Relaxed structures: Ta2AsP

Films of Ta2AsP with (010) faces were cut to different thicknesses. Each has the bulk's composition, and bare surfaces. Indices refer to the conventional cell of the ordered crystal (Imm2). On the tetragonal axes of the simpler crystal in which P and As aren't told apart, (010) is of the type {100}. The in-plane lattice was held at the bulk's, and all atoms relaxed.

The (010) surface of Ta2AsP (Imm2), 8.5 Å film, relaxed in PBE (Quantum ESPRESSO):
20
Lattice="3.3783 0 0 0 11.5923 0 0 0 19.8398" pbc="T T F"
As 1.689 6.79 6.371
P 0 9.884 6.538
Ta 1.689 0.134 6.577
Ta 0 2.658 6.614
P 1.689 3.824 8.128
Ta 1.689 8.736 8.099
Ta 0 5.769 8.151
As 0 0.927 8.36
Ta 0 3.023 9.92
As 1.689 6.754 9.92
P 0 9.517 9.92
Ta 1.689 11.374 9.92
As 0 0.927 11.48
P 1.689 3.824 11.711
Ta 0 5.769 11.689
Ta 1.689 8.736 11.74
Ta 0 2.658 13.226
Ta 1.689 0.134 13.263
P 0 9.884 13.302
As 1.689 6.79 13.469
